Crystal record: Hf3Ge2 (P63/mmc)

Hf3Ge2 was built from Ti3C2 (P63/mmc) by replacing Ti by Hf, then replacing C by Ge.

The DFT code relaxed the cell in PBE, with the DFT code's soft PAW datasets, plane waves to 420 eV, Gaussian smearing of 0.1 eV. A copy was also relaxed with the machine-learned potential PET-OMAD-S.

Computing times, on virtual CPUs of a shared Intel Xeon (Granite Rapids) server
Method | k-points | One run
PBE | 9×9×2 | 2 min on 1 CPU
r2SCAN+SOC | 9×9×2 | 7.4 min on 2 CPUs
PET-OMAD-S | n/a | under 1 s on 1 CPU
One run is the wall time to compute the 10-atom cell from scratch, at fixed geometry with those k-points, plus any analysis of its bands, orbitals and charges, which differs between methods.

A machine-learned potential finds that this structure, once disturbed, distorts and gains at least 199 meV per atom. The density of states is a broadened average over interpolated bands, and can be 20% or more from the value at the Fermi level itself.

The crystal is hexagonal (P63/mmc). Its primitive cell in POSCAR format:
Hf3Ge2
1.0
3.7758 0 0
-1.8879 3.27 0
0 0 18.3186
Ge Hf
4 6
Direct
0.6667 0.3333 0.9131
0.3333 0.6667 0.4131
0.6667 0.3333 0.5869
0.3333 0.6667 0.0869
0.3333 0.6667 0.8331
0.6667 0.3333 0.3331
0.6667 0.3333 0.1669
0.3333 0.6667 0.6669
0 0 0
0 0 0.5

At 0 K, PBE finds it unstable against strain.

Property | PBE | PET-OMAD-S
Formation energy (eV/atom) | −0.098 | −0.164
Volume per atom (Å³) | 22.62 | 21.64
Density of states at E_F (states/eV per atom) | 0.70 | n/a
Highest phonon at Γ (cm⁻¹) | 237 | 244

It has no band gap in PBE, and the states at the Fermi level are mainly Hf d.